Relaxed structures from a DFT study of Cr on In's site in InAs (F-43m)

They can include metastable forms and reference structures, such as a clean host or a free molecule. Learned potentials proposed many of the starting structures, and made any amorphous part.

A periodic cell (As27CrIn26, charge +3), relaxed in r2SCAN+rVV10:
54
Lattice="9.1235 0 -9.1235 0 9.1235 -9.1235 9.1235 9.1235 0" pbc="T T T"
As 10.431 10.449 -16.949
As 16.87 16.866 -16.88
As 13.688 13.686 -16.714
As 10.635 7.615 -13.671
As 7.618 10.613 -13.67
As 13.688 10.696 -13.681
As 10.656 13.688 -13.68
As 16.723 13.686 -13.683
As 13.686 16.72 -13.684
In 6.085 6.087 -12.159
In 9.129 9.117 -12.129
In 12.147 12.171 -12.14
As 7.595 7.598 -10.65
As 10.628 4.588 -10.633
As 13.667 7.612 -10.641
As 4.579 10.615 -10.629
As 10.642 10.639 -10.643
As 7.615 13.656 -10.632
As 13.686 13.683 -10.645
As 10.504 16.868 -10.487
As 16.924 10.465 -10.438
In 6.071 3.063 -9.067
In 3.041 6.093 -9.075
In 9.121 6.123 -9.125
In 6.118 9.119 -9.116
In 12.128 9.113 -9.132
In 9.122 12.132 -9.123
Cr 9.12 18.212 -9.126
As 7.615 4.587 -7.618
As 4.579 7.614 -7.609
As 10.647 7.593 -7.599
As 7.604 10.639 -7.601
As 13.667 10.607 -7.622
As 10.627 13.656 -7.617
In 6.083 0.035 -6.081
In 3.051 3.051 -6.073
In 9.069 3.077 -6.058
In 0.04 6.097 -6.085
In 6.07 6.087 -6.062
In 12.163 6.093 -6.084
In 3.057 9.107 -6.066
In 9.116 9.113 -6.115
In 6.107 12.171 -6.097
As 4.559 4.551 -4.564
As 7.609 7.612 -4.574
As 10.625 10.609 -4.577
In 0.053 3.062 -3.051
In 6.074 3.059 -3.051
In 3.057 6.087 -3.059
In 3.044 0.036 -3.04
In 9.086 6.1 -3.029
In 6.082 9.111 -3.041
In 3.064 3.078 -0.057
In 6.086 6.096 -0.044

A periodic cell (As27CrIn26, charge +3, atomic moments summing to 2.1 μB), relaxed in r2SCAN+rVV10:
54
Lattice="9.1235 0 -9.1235 0 9.1235 -9.1235 9.1235 9.1235 0" pbc="T T T"
As 10.507 10.526 -16.871
As 16.815 16.813 -16.816
As 13.678 13.655 -16.733
In 12.136 9.153 -15.236
In 15.216 12.182 -15.208
In 12.165 15.205 -15.202
As 10.638 7.608 -13.687
As 7.594 10.638 -13.682
As 13.684 10.639 -13.686
As 10.635 13.656 -13.693
As 16.737 13.66 -13.677
As 13.686 16.71 -13.685
In 12.166 6.109 -12.168
In 9.112 9.147 -12.164
In 12.158 12.181 -12.157
In 15.207 15.203 -12.165
In 15.233 9.155 -12.133
As 7.596 7.587 -10.651
As 4.57 10.64 -10.653
As 10.642 4.576 -10.645
As 13.683 7.604 -10.64
As 10.639 10.622 -10.64
As 7.607 13.671 -10.642
As 13.691 13.659 -10.635
As 16.855 10.538 -10.506
As 10.564 16.812 -10.547
In 6.103 3.031 -9.09
In 3.04 6.096 -9.101
In 9.12 6.109 -9.124
In 15.211 6.1 -9.134
In 6.087 9.148 -9.133
In 12.159 9.145 -9.11
In 9.124 12.18 -9.122
Cr 9.118 18.188 -9.131
As 7.602 4.575 -7.601
As 4.566 7.607 -7.605
As 10.648 7.581 -7.597
As 7.609 10.623 -7.605
As 13.677 10.635 -7.593
As 10.641 13.668 -7.603
In 6.089 0.014 -6.088
In 9.099 3.028 -6.11
In 3.047 3.062 -6.072
In 0.015 6.099 -6.088
In 6.083 6.109 -6.074
In 9.136 9.145 -6.081
As 4.56 4.573 -4.562
As 7.61 7.605 -4.557
As 10.653 10.634 -4.563
In 3.039 0.014 -3.031
In 0.028 3.028 -3.015
In 6.079 3.07 -3.048
In 9.118 6.102 -3.029
In 3.016 3.031 -0.029

A periodic cell (As27CrIn26, charge +1, atomic moments summing to 2 μB), relaxed in r2SCAN+rVV10:
54
Lattice="9.1235 0 -9.1235 0 9.1235 -9.1235 9.1235 9.1235 0" pbc="T T T"
As 10.498 10.52 -16.878
As 16.797 16.825 -16.799
As 13.672 13.668 -16.729
In 9.133 6.103 -15.205
In 12.139 9.14 -15.232
As 10.646 7.614 -13.682
As 7.606 10.64 -13.67
As 13.684 10.655 -13.686
As 10.641 13.669 -13.697
As 16.728 13.672 -13.676
As 13.684 16.713 -13.686
In 6.088 6.081 -12.158
In 9.127 9.121 -12.151
In 12.16 12.166 -12.159
In 15.231 9.141 -12.136
As 10.645 4.575 -10.647
As 7.604 7.599 -10.643
As 13.682 7.613 -10.644
As 4.58 10.64 -10.64
As 10.642 10.645 -10.642
As 7.613 13.692 -10.634
As 13.694 13.672 -10.641
As 10.578 16.823 -10.567
As 16.866 10.532 -10.497
In 6.102 3.028 -9.091
In 3.042 6.1 -9.105
In 9.123 6.09 -9.123
In 15.208 6.099 -9.131
In 6.099 9.121 -9.119
In 12.151 9.12 -9.124
In 9.124 12.16 -9.122
Cr 9.119 18.167 -9.129
As 7.601 4.575 -7.6
As 4.569 7.614 -7.599
As 10.641 7.598 -7.604
As 7.606 10.645 -7.604
As 13.666 10.64 -7.606
As 10.633 13.69 -7.609
In 6.078 0.037 -6.078
In 9.099 3.021 -6.107
In 3.037 3.064 -6.082
In 6.076 6.094 -6.066
In 12.159 6.079 -6.088
In 9.122 9.12 -6.093
In 6.089 12.166 -6.087
As 4.563 4.56 -4.561
As 7.604 7.614 -4.559
As 10.639 10.64 -4.575
In 3.054 6.093 -3.05
In 3.047 0.037 -3.042
In 0.026 3.025 -3.017
In 6.09 3.064 -3.036
In 9.121 6.099 -3.037
In 3.018 3.022 -0.029

A periodic cell (As27CrIn26, charge -1, atomic moments summing to 3.3 μB), relaxed in r2SCAN+rVV10:
54
Lattice="9.1235 0 -9.1235 0 9.1235 -9.1235 9.1235 9.1235 0" pbc="T T T"
In 12.127 12.148 -18.202
In 15.232 15.222 -18.223
As 10.536 10.561 -16.828
As 16.83 16.759 -16.814
As 13.678 13.689 -16.727
In 6.143 9.119 -15.254
In 12.119 9.184 -15.246
In 9.169 12.152 -15.237
In 15.193 12.171 -15.197
In 12.178 15.22 -15.194
In 18.231 15.215 -15.218
As 10.65 7.603 -13.7
As 13.68 10.632 -13.689
As 7.616 10.65 -13.694
As 10.649 13.689 -13.691
As 16.72 13.689 -13.68
As 13.686 16.77 -13.683
In 12.171 6.099 -12.162
In 9.129 9.118 -12.172
In 6.081 12.16 -12.163
In 12.176 12.17 -12.173
In 15.194 15.218 -12.172
In 2.987 9.12 -12.108
In 15.244 9.184 -12.13
In 18.21 12.157 -12.134
In 9.147 15.219 -12.146
As 10.651 4.559 -10.65
As 7.604 7.601 -10.641
As 13.707 7.606 -10.647
As 4.549 10.648 -10.631
As 10.648 10.642 -10.647
As 16.82 10.576 -10.557
As 7.601 13.679 -10.647
As 13.689 13.688 -10.642
As 10.55 16.759 -10.548
In 15.241 12.151 -9.158
In 9.124 6.068 -9.121
In 6.072 9.118 -9.117
In 12.176 9.118 -9.128
In 9.125 12.166 -9.122
In 12.145 15.219 -9.137
Cr 9.112 18.208 -9.137
As 7.596 4.558 -7.593
As 4.543 7.605 -7.596
As 10.642 7.601 -7.605
As 7.598 10.642 -7.599
As 13.7 10.642 -7.613
As 10.649 13.675 -7.596
In 3.047 3.031 -6.078
In 6.082 6.099 -6.077
In 9.119 9.118 -6.072
As 4.562 4.559 -4.561
As 10.632 10.646 -4.55
As 7.599 7.604 -4.543

A periodic cell (As27CrIn26, charge -3), relaxed in r2SCAN+rVV10:
54
Lattice="9.1235 0 -9.1235 0 9.1235 -9.1235 9.1235 9.1235 0" pbc="T T T"
In 12.155 12.124 -18.202
In 15.29 15.285 -18.196
As 17.012 16.934 -17.026
As 10.546 10.509 -16.831
As 13.7 13.71 -16.739
In 18.183 15.282 -15.297
In 15.336 18.147 -15.334
In 12.144 9.149 -15.235
In 9.185 12.131 -15.223
In 15.196 12.184 -15.195
In 12.206 15.218 -15.179
As 10.639 7.591 -13.708
As 7.594 10.641 -13.718
As 13.682 10.635 -13.695
As 10.652 13.714 -13.679
As 16.743 13.703 -13.692
As 13.703 16.806 -13.692
In 12.159 6.091 -12.158
In 9.128 9.139 -12.19
In 15.234 9.161 -12.155
In 6.097 12.165 -12.17
In 12.189 12.188 -12.179
In 15.18 15.208 -12.196
In 9.19 15.29 -12.094
In 12.063 18.156 -12.07
As 10.647 4.528 -10.654
As 7.608 7.599 -10.655
As 4.548 10.642 -10.67
As 7.6 13.709 -10.664
As 13.705 7.6 -10.65
As 10.649 10.652 -10.65
As 13.687 13.708 -10.627
As 16.863 10.459 -10.537
As 10.365 16.955 -10.392
In 15.251 12.102 -9.196
In 12.07 15.295 -9.201
Cr 9.148 0.151 -9.12
In 9.131 6.063 -9.129
In 6.07 9.135 -9.133
In 12.191 9.138 -9.127
In 9.127 12.204 -9.128
As 7.609 4.526 -7.614
As 4.547 7.595 -7.62
As 10.655 7.598 -7.61
As 7.606 10.648 -7.608
As 13.722 10.64 -7.599
As 10.66 13.708 -7.6
In 6.099 6.09 -6.107
In 9.135 9.134 -6.071
In 12.179 12.168 -6.103
As 4.569 4.57 -4.57
As 7.609 7.598 -4.561
As 10.674 10.646 -4.559
In 9.08 12.103 -3.024

A periodic cell (As27CrIn26, charge -3, atomic moments summing to 2 μB), relaxed in r2SCAN+rVV10:
54
Lattice="9.1235 0 -9.1235 0 9.1235 -9.1235 9.1235 9.1235 0" pbc="T T T"
In 12.149 12.174 -18.195
As 16.989 16.708 -16.968
As 10.556 10.612 -16.802
As 13.687 13.726 -16.711
In 15.365 18.112 -15.363
In 12.114 9.183 -15.249
In 9.174 12.181 -15.21
In 15.183 12.171 -15.198
In 12.22 15.265 -15.151
As 10.644 7.596 -13.711
As 7.607 10.63 -13.745
As 13.685 10.621 -13.685
As 10.667 13.727 -13.678
As 16.703 13.725 -13.699
As 13.689 16.887 -13.68
In 12.176 6.112 -12.155
In 9.118 9.134 -12.191
In 6.045 12.083 -12.193
In 12.177 12.17 -12.182
In 18.202 12.196 -12.157
In 15.154 15.262 -12.216
In 15.256 9.186 -12.119
In 9.121 15.186 -12.113
In 11.992 18.113 -12.019
As 7.587 7.611 -10.655
As 10.657 10.635 -10.654
As 7.566 13.607 -10.678
As 13.675 13.724 -10.662
As 10.648 4.574 -10.64
As 13.729 7.605 -10.631
As 4.489 10.624 -10.642
As 16.81 10.63 -10.571
As 10.39 16.707 -10.392
In 15.221 12.188 -9.169
Cr 9.118 0.056 -9.129
In 9.126 6.106 -9.119
In 6.047 9.134 -9.129
In 12.198 9.138 -9.117
In 9.12 12.15 -9.127
In 6.142 15.191 -9.118
In 12.109 15.193 -9.118
As 7.605 4.572 -7.597
As 4.525 7.598 -7.604
As 10.663 7.616 -7.588
As 7.587 10.636 -7.593
As 13.756 10.634 -7.607
As 10.676 13.607 -7.572
In 6.085 6.113 -6.077
In 9.128 9.138 -6.057
In 12.2 12.092 -6.052
In 9.134 15.19 -6.13
As 4.564 4.558 -4.56
As 7.613 7.605 -4.526
As 10.634 10.641 -4.503

A periodic cell (As27CrIn26, charge -3, atomic moments summing to 3.1 μB), relaxed in r2SCAN+rVV10:
54
Lattice="9.1235 0 -9.1235 0 9.1235 -9.1235 9.1235 9.1235 0" pbc="T T T"
In 12.125 12.122 -18.192
In 15.236 15.243 -18.18
As 10.533 10.547 -16.839
As 16.783 16.83 -16.792
As 13.677 13.675 -16.732
In 12.114 9.183 -15.258
In 9.182 12.12 -15.242
In 15.183 12.161 -15.188
In 12.163 15.188 -15.203
In 18.183 15.251 -15.246
In 15.228 18.219 -15.223
As 10.64 7.595 -13.71
As 7.601 10.65 -13.689
As 13.683 10.608 -13.686
As 10.633 13.678 -13.688
As 16.731 13.678 -13.686
As 13.685 16.72 -13.687
In 12.166 6.105 -12.157
In 9.13 9.12 -12.175
In 12.177 12.161 -12.19
In 15.206 15.191 -12.168
In 15.256 9.189 -12.11
In 18.195 12.131 -12.126
In 6.1 12.182 -12.147
In 9.187 15.248 -12.125
In 12.148 18.218 -12.146
As 10.654 4.542 -10.652
As 7.606 7.593 -10.639
As 13.711 7.601 -10.637
As 10.646 10.644 -10.644
As 4.555 10.65 -10.646
As 7.609 13.722 -10.634
As 13.69 13.673 -10.644
As 10.592 16.825 -10.582
As 16.832 10.565 -10.534
In 15.245 12.132 -9.17
In 12.136 15.241 -9.189
In 9.128 6.056 -9.117
In 6.069 9.122 -9.116
In 12.181 9.126 -9.125
In 9.12 12.178 -9.125
Cr 9.122 18.21 -9.133
As 7.596 4.542 -7.588
As 4.539 7.593 -7.605
As 10.644 7.601 -7.603
As 7.601 10.644 -7.599
As 13.693 10.656 -7.596
As 10.636 13.719 -7.612
In 6.09 6.104 -6.077
In 9.119 9.123 -6.065
In 12.15 12.185 -6.093
As 4.563 4.563 -4.559
As 10.647 10.655 -4.553
As 7.608 7.603 -4.53

A periodic cell (As27CrIn26, charge -2, atomic moments summing to 3.8 μB), relaxed in r2SCAN+rVV10:
54
Lattice="9.1235 0 -9.1235 0 9.1235 -9.1235 9.1235 9.1235 0" pbc="T T T"
In 12.111 12.114 -18.202
In 15.229 15.239 -18.176
As 10.514 10.537 -16.858
As 16.767 16.805 -16.767
As 13.665 13.662 -16.74
In 12.108 9.199 -15.264
In 9.17 12.114 -15.26
In 15.187 12.172 -15.187
In 12.162 15.181 -15.204
In 18.185 15.243 -15.231
In 15.217 18.211 -15.215
As 10.64 7.61 -13.71
As 13.683 10.616 -13.686
As 7.591 10.655 -13.695
As 10.626 13.663 -13.701
As 16.74 13.666 -13.672
As 13.685 16.705 -13.687
In 12.164 6.118 -12.158
In 9.123 9.13 -12.181
In 12.182 12.173 -12.184
In 15.209 15.185 -12.166
In 12.158 18.209 -12.153
In 15.261 9.2 -12.104
In 18.203 12.119 -12.113
In 6.099 12.192 -12.15
In 9.191 15.242 -12.135
As 10.654 4.554 -10.654
As 4.553 10.655 -10.656
As 7.604 7.602 -10.644
As 13.71 7.611 -10.635
As 10.645 10.649 -10.645
As 7.609 13.725 -10.635
As 13.701 13.667 -10.634
As 10.611 16.802 -10.6
As 16.846 10.553 -10.518
In 15.253 12.122 -9.163
In 12.146 15.239 -9.185
In 9.124 6.063 -9.121
In 6.067 9.131 -9.125
In 12.183 9.132 -9.118
In 9.125 12.187 -9.121
Cr 9.118 18.141 -9.134
As 7.592 4.556 -7.59
As 4.54 7.61 -7.607
As 10.644 7.602 -7.603
As 7.602 10.648 -7.6
As 13.693 10.657 -7.588
As 10.64 13.723 -7.608
In 3.03 3.069 -6.089
In 6.089 6.119 -6.078
In 9.127 9.13 -6.062
As 4.564 4.58 -4.559
As 7.61 7.613 -4.53
As 10.656 10.655 -4.549

A periodic cell (As64CrIn63, charge -1, atomic moments summing to 3.3 μB), relaxed in r2SCAN+rVV10:
128
Lattice="-12.1647 0 12.1647 0 12.1647 12.1647 -12.1647 12.1647 0" pbc="T T T"
In -6.061 3.029 3.03
In -9.124 6.083 3.039
As -10.641 10.648 4.538
As -13.669 13.689 4.537
As -4.558 4.563 4.56
As -7.603 7.605 4.561
In -6.081 0.004 6.083
In -9.133 3.031 6.1
In -12.164 6.085 6.085
In -6.082 6.084 6.082
In -15.204 9.13 6.072
In -9.129 9.139 6.07
In -12.159 12.162 6.061
In -15.194 15.197 6.066
As -7.605 4.563 7.606
As -10.635 7.607 7.6
As -4.56 7.604 7.603
As -13.681 10.648 7.599
As -7.599 10.642 7.602
As -16.726 13.694 7.605
As -10.643 13.686 7.595
As -13.689 16.725 7.599
In -9.129 6.08 9.132
In -18.259 9.131 9.126
In -12.165 9.121 9.121
In -6.065 9.141 9.131
In -15.207 12.164 9.123
In -9.117 12.17 9.119
In -18.265 15.196 9.136
In -12.16 15.209 9.119
In -15.201 18.252 9.128
As -10.645 4.553 10.644
As -13.685 7.601 10.644
As -7.597 7.609 10.636
As -16.731 10.649 10.649
As -10.64 10.645 10.641
As -4.532 10.651 10.642
As -13.685 13.689 10.644
As -7.592 13.685 10.644
As -16.73 16.724 10.64
As -10.644 16.731 10.645
As -13.686 19.772 10.641
As -19.796 13.687 10.659
In -18.244 6.084 12.165
In -12.165 6.07 12.164
In -6.085 6.084 12.165
In -15.209 9.121 12.164
In -9.12 9.122 12.166
In -18.27 12.162 12.17
In -12.164 12.165 12.165
In -6.057 12.163 12.16
Cr -0.005 12.159 12.164
In -21.329 15.189 12.208
In -15.21 15.208 12.169
In -9.118 15.208 12.161
In -12.164 18.262 12.165
In -15.175 21.308 12.187
As -22.894 13.622 13.608
As -13.571 22.838 13.582
As -13.683 4.553 13.685
As -16.73 7.607 13.694
As -10.644 7.6 13.685
As -19.795 10.649 13.687
As -13.688 10.645 13.689
As -7.597 10.649 13.681
As -16.736 13.685 13.686
As -10.643 13.689 13.686
As -4.529 13.686 13.671
As -19.772 16.729 13.683
As -13.684 16.731 13.685
As -7.595 16.722 13.69
As -16.724 19.771 13.678
As -10.639 19.77 13.69
In -15.131 24.309 15.138
In -15.198 6.08 15.199
In -18.262 9.14 15.199
In -12.163 9.122 15.209
In -21.332 12.217 15.166
In -15.211 12.17 15.211
In -9.122 12.164 15.207
In -24.285 15.194 15.171
In -18.257 15.21 15.212
In -12.168 15.209 15.211
In -21.28 18.254 15.213
In -15.208 18.255 15.208
In -18.233 21.297 15.204
In -12.184 21.302 15.184
As -13.692 7.607 16.731
As -16.729 10.642 16.729
As -10.648 10.649 16.731
As -19.775 13.678 16.719
As -13.685 13.686 16.736
As -7.602 13.693 16.726
As -22.808 16.731 16.724
As -16.726 16.729 16.726
As -10.639 16.723 16.732
As -19.761 19.786 16.731
As -13.68 19.769 16.727
As -16.701 22.834 16.703
In -12.165 6.084 18.244
In -18.25 12.174 18.244
In -21.282 15.21 18.238
In -18.247 18.252 18.247
In -15.198 9.14 18.261
In -12.169 12.163 18.269
In -15.212 15.21 18.256
In -21.288 21.296 18.258
As -13.686 10.649 19.792
As -16.724 13.678 19.769
As -10.659 13.689 19.795
As -19.767 16.729 19.769
As -13.684 16.732 19.768
As -22.814 19.768 19.766
As -16.732 19.784 19.765
As -19.791 22.834 19.792
In -15.166 12.219 21.323
In -18.236 15.21 21.283
In -12.209 15.195 21.322
In -21.286 18.255 21.287
In -15.213 18.252 21.282
In -24.306 21.304 21.311
In -21.36 24.309 21.358
As -16.721 16.728 22.812
As -19.77 19.771 22.817
As -13.602 13.621 22.881
As -22.923 22.842 22.914
In -15.163 15.188 24.285
In -21.319 21.309 24.308

A periodic cell (As64CrIn63, atomic moments summing to 2.7 μB), relaxed in r2SCAN+rVV10:
128
Lattice="-12.1647 0 12.1647 0 12.1647 12.1647 -12.1647 12.1647 0" pbc="T T T"
In -3.008 0.008 3.01
In -9.131 6.098 3.035
In -3.03 6.058 3.029
In -6.077 9.117 3.041
In -12.17 9.176 3.015
As -4.562 4.557 4.561
As -7.602 7.603 4.563
As -10.633 10.646 4.567
As -13.677 13.68 4.565
In -6.082 0.006 6.082
In -3.036 3.044 6.082
In -12.168 6.084 6.084
In -6.083 6.081 6.081
In -15.2 9.127 6.085
In -9.125 9.117 6.087
In -3.041 9.116 6.075
In -12.157 12.16 6.086
In -6.083 12.159 6.082
In -9.118 15.212 6.092
As -7.604 4.557 7.603
As -10.642 7.593 7.612
As -4.564 7.602 7.601
As -13.68 10.644 7.61
As -7.604 10.64 7.603
As -16.724 13.688 7.606
As -10.643 13.688 7.606
As -13.683 16.73 7.607
In -6.085 3.044 9.13
In -15.205 6.078 9.126
In -9.137 6.058 9.134
In -3.036 6.096 9.128
In -18.246 9.128 9.132
In -12.163 9.117 9.128
In -6.09 9.116 9.123
In -15.203 12.165 9.127
In -9.123 12.164 9.122
In -12.162 15.209 9.127
In -6.084 15.209 9.124
In -9.128 18.262 9.133
In -9.157 0.008 9.155
As -13.681 7.593 10.649
As -7.613 7.591 10.642
As -16.719 10.644 10.65
As -10.643 10.644 10.644
As -4.568 10.645 10.629
As -13.683 13.687 10.646
As -7.606 13.687 10.643
As -16.722 16.73 10.645
As -10.648 16.735 10.649
As -13.683 19.788 10.644
As -10.654 4.522 10.653
As -19.766 13.679 10.653
In -3.011 15.152 12.141
Cr -12.167 0.062 12.164
In -18.245 6.083 12.163
In -12.165 6.061 12.164
In -6.084 6.083 12.166
In -15.201 9.117 12.166
In -9.128 9.117 12.164
In -21.318 9.178 12.162
In -3.01 9.179 12.164
In -18.243 12.159 12.173
In -12.164 12.164 12.165
In -6.085 12.159 12.156
In -21.32 15.153 12.189
In -15.202 15.209 12.168
In -9.126 15.209 12.163
In -12.164 18.267 12.165
As -22.848 13.535 13.649
As -13.578 22.92 13.583
As -13.676 4.522 13.677
As -16.718 7.593 13.688
As -10.648 7.592 13.681
As -19.762 10.646 13.698
As -13.685 10.644 13.686
As -7.609 10.644 13.68
As -16.724 13.687 13.687
As -10.646 13.687 13.684
As -4.564 13.68 13.678
As -19.781 16.708 13.683
As -13.681 16.735 13.681
As -7.609 16.732 13.685
As -16.709 19.791 13.672
As -10.647 19.791 13.684
In -12.165 9.117 15.201
In -6.081 9.129 15.199
In -21.264 12.177 15.232
In -15.207 12.164 15.207
In -9.126 12.165 15.203
In -24.303 15.154 15.178
In -18.239 15.211 15.21
In -12.167 15.209 15.203
In -6.083 15.209 15.199
In -21.287 18.245 15.206
In -15.198 18.263 15.2
As -13.686 7.591 16.717
As -16.726 10.64 16.725
As -10.649 10.644 16.72
As -19.752 13.699 16.743
As -13.686 13.687 16.724
As -7.605 13.688 16.724
As -22.809 16.709 16.715
As -16.718 16.742 16.722
As -10.646 16.732 16.721
As -19.765 19.771 16.727
As -13.675 19.789 16.714
As -16.709 22.814 16.712
In -12.161 6.083 18.246
In -9.129 9.128 18.246
In -12.173 12.159 18.243
In -15.207 15.21 18.243
In -9.13 15.209 18.247
In -18.245 18.251 18.249
As -13.698 10.644 19.76
As -16.741 13.695 19.752
As -10.652 13.681 19.764
As -19.77 16.742 19.778
As -13.683 16.711 19.779
As -22.819 19.789 19.784
As -16.726 19.77 19.77
As -19.783 22.814 19.784
In -12.161 9.177 21.317
In -15.228 12.177 21.264
In -12.191 15.156 21.314
As -13.644 13.54 22.845
As -16.712 16.709 22.813
As -19.781 19.79 22.822
As -22.915 22.922 22.915

A periodic cell (As64CrIn63, charge +1, atomic moments summing to 2 μB), relaxed in r2SCAN+rVV10:
128
Lattice="-12.1647 0 12.1647 0 12.1647 12.1647 -12.1647 12.1647 0" pbc="T T T"
In -3.018 3.019 0.018
In -6.08 6.082 0.008
In -9.141 9.148 0.009
In -3.027 0.014 3.025
In -0.016 3.018 3.016
In -6.087 3.051 3.046
In -9.124 6.09 3.043
In -3.047 6.09 3.049
In -12.159 9.147 3.025
In -6.082 9.126 3.046
In -9.146 12.159 3.018
As -4.563 4.564 4.564
As -7.603 7.606 4.562
As -10.649 10.652 4.564
As -13.685 13.683 4.565
In -6.083 0.007 6.083
In -9.121 3.049 6.08
In -3.044 3.049 6.086
In -12.16 6.082 6.085
In -6.082 6.087 6.083
In -0.006 6.082 6.08
In -15.205 9.126 6.085
In -9.121 9.126 6.082
In -3.044 9.126 6.084
In -12.166 12.167 6.093
In -6.082 12.164 6.083
In -9.127 15.207 6.08
As -7.601 4.564 7.602
As -10.646 7.608 7.602
As -4.561 7.606 7.604
As -13.688 10.644 7.604
As -7.605 10.649 7.604
As -16.725 13.686 7.604
As -10.643 13.69 7.604
As -13.684 16.728 7.606
In -9.139 0.013 9.141
In -12.149 3.02 9.147
In -6.078 3.05 9.12
In -15.203 6.079 9.128
In -9.118 6.09 9.117
In -3.041 6.09 9.123
In -18.245 9.126 9.126
In -12.165 9.127 9.126
In -6.083 9.125 9.12
In -0.006 9.148 9.143
In -15.204 12.168 9.126
In -9.127 12.168 9.126
In -3.018 12.158 9.148
In -12.165 15.207 9.127
In -6.081 15.207 9.127
In -9.124 18.248 9.125
As -10.645 4.57 10.645
As -13.687 7.605 10.643
As -7.603 7.607 10.645
As -16.724 10.644 10.642
As -10.644 10.646 10.644
As -4.566 10.651 10.649
As -19.761 13.683 10.645
As -13.685 13.687 10.645
As -7.605 13.69 10.643
As -16.723 16.729 10.645
As -10.642 16.729 10.642
As -13.68 19.774 10.65
In -9.146 3.019 12.147
In -12.165 6.093 12.165
In -6.085 6.082 12.159
In -15.203 9.127 12.165
In -9.126 9.127 12.165
In -3.025 9.147 12.158
In -18.235 12.167 12.165
In -12.165 12.166 12.165
In -6.094 12.167 12.166
In -15.203 15.207 12.165
In -9.127 15.207 12.165
In -12.165 18.243 12.165
Cr -12.168 24.325 12.168
As -22.916 13.578 13.574
As -13.585 22.915 13.585
As -13.685 4.57 13.685
As -16.726 7.608 13.685
As -10.643 7.605 13.687
As -13.685 10.646 13.685
As -7.606 10.643 13.688
As -19.763 10.652 13.682
As -16.724 13.69 13.687
As -10.645 13.687 13.686
As -4.569 13.684 13.686
As -19.785 16.71 13.678
As -13.687 16.729 13.688
As -7.607 16.729 13.685
As -16.716 19.78 13.683
As -10.65 19.773 13.681
In -9.128 6.079 15.201
In -12.165 9.127 15.204
In -6.085 9.126 15.204
In -15.203 12.168 15.204
In -9.126 12.168 15.205
In -18.249 15.207 15.203
In -12.165 15.207 15.204
In -15.206 18.248 15.206
As -13.684 7.608 16.727
As -16.724 10.649 16.726
As -10.642 10.644 16.725
As -19.781 13.685 16.713
As -13.687 13.69 16.726
As -7.605 13.686 16.726
As -22.816 16.71 16.709
As -16.728 16.726 16.728
As -10.645 16.729 16.724
As -19.769 19.764 16.724
As -13.684 19.78 16.716
As -16.715 22.81 16.714
In -9.125 9.125 18.245
In -12.164 12.167 18.238
In -15.204 15.207 18.249
In -18.248 18.248 18.247
As -13.68 10.651 19.766
As -16.712 13.685 19.783
As -10.645 13.683 19.764
As -19.766 16.725 19.766
As -13.68 16.71 19.785
As -22.81 19.78 19.779
As -16.725 19.765 19.769
As -19.78 22.81 19.78
As -16.71 16.71 22.817
As -19.778 19.781 22.812
As -13.576 13.579 22.918
As -22.912 22.919 22.914
